Relaxed structures: InGaN2

Biaxial strain was applied to InGaN2 in the (0001) plane. Positive strain is tensile. Indices refer to the conventional cell of the ordered crystal (R-3m). The atoms and the rest of the lattice relaxed, so that the only stress is the imposed one.

InGaN2 (R-3m), relaxed in PBE+D3 (VASP):
{"group": "R-3m", "cell": {"a": 3.156, "c": 15.54}, "sites": [["Ga", "3a", 0, 0, 0], ["In", "3b", 0, 0, 0.5], ["N", "6c", 0, 0, 0.2579]]}

InGaN2 (R-3m), -1% biaxial strain in the (0001) plane, relaxed in PBEsol (Quantum ESPRESSO):
{"group": "R-3m", "cell": {"a": 3.107, "c": 15.531}, "sites": [["Ga", "3a", 0, 0, 0], ["In", "3b", 0, 0, 0.5], ["N", "6c", 0, 0, 0.2582]]}

InGaN2 (R-3m), -1% biaxial strain in the (0001) plane, relaxed in PBE+D3 (VASP):
{"group": "R-3m", "cell": {"a": 3.124, "c": 15.61}, "sites": [["Ga", "3a", 0, 0, 0], ["In", "3b", 0, 0, 0.5], ["N", "6c", 0, 0, 0.258]]}

InGaN2 (R-3m), -2% biaxial strain in the (0001) plane, relaxed in PBEsol (Quantum ESPRESSO):
{"group": "R-3m", "cell": {"a": 3.076, "c": 15.605}, "sites": [["Ga", "3a", 0, 0, 0], ["In", "3b", 0, 0, 0.5], ["N", "6c", 0, 0, 0.2583]]}

InGaN2 (R-3m), -2% biaxial strain in the (0001) plane, relaxed in PBE+D3 (VASP):
{"group": "R-3m", "cell": {"a": 3.093, "c": 15.681}, "sites": [["Ga", "3a", 0, 0, 0], ["In", "3b", 0, 0, 0.5], ["N", "6c", 0, 0, 0.2581]]}

InGaN2 (R-3m), -3% biaxial strain in the (0001) plane, relaxed in PBEsol (Quantum ESPRESSO):
{"group": "R-3m", "cell": {"a": 3.044, "c": 15.68}, "sites": [["Ga", "3a", 0, 0, 0], ["In", "3b", 0, 0, 0.5], ["N", "6c", 0, 0, 0.2584]]}

InGaN2 (R-3m), -3% biaxial strain in the (0001) plane, relaxed in PBE+D3 (VASP):
{"group": "R-3m", "cell": {"a": 3.061, "c": 15.755}, "sites": [["Ga", "3a", 0, 0, 0], ["In", "3b", 0, 0, 0.5], ["N", "6c", 0, 0, 0.2582]]}

InGaN2 (R-3m), -3% biaxial strain in the (0001) plane, other dimensions held, relaxed in PBEsol (Quantum ESPRESSO):
{"group": "R-3m", "cell": {"a": 3.044, "c": 15.458}, "sites": [["Ga", "3a", 0, 0, 0], ["In", "3b", 0, 0, 0.5], ["N", "6c", 0, 0, 0.2584]]}

InGaN2 (R-3m), -3% biaxial strain in the (0001) plane, other dimensions held, relaxed in PBE+D3 (VASP):
{"group": "R-3m", "cell": {"a": 3.061, "c": 15.541}, "sites": [["Ga", "3a", 0, 0, 0], ["In", "3b", 0, 0, 0.5], ["N", "6c", 0, 0, 0.2582]]}
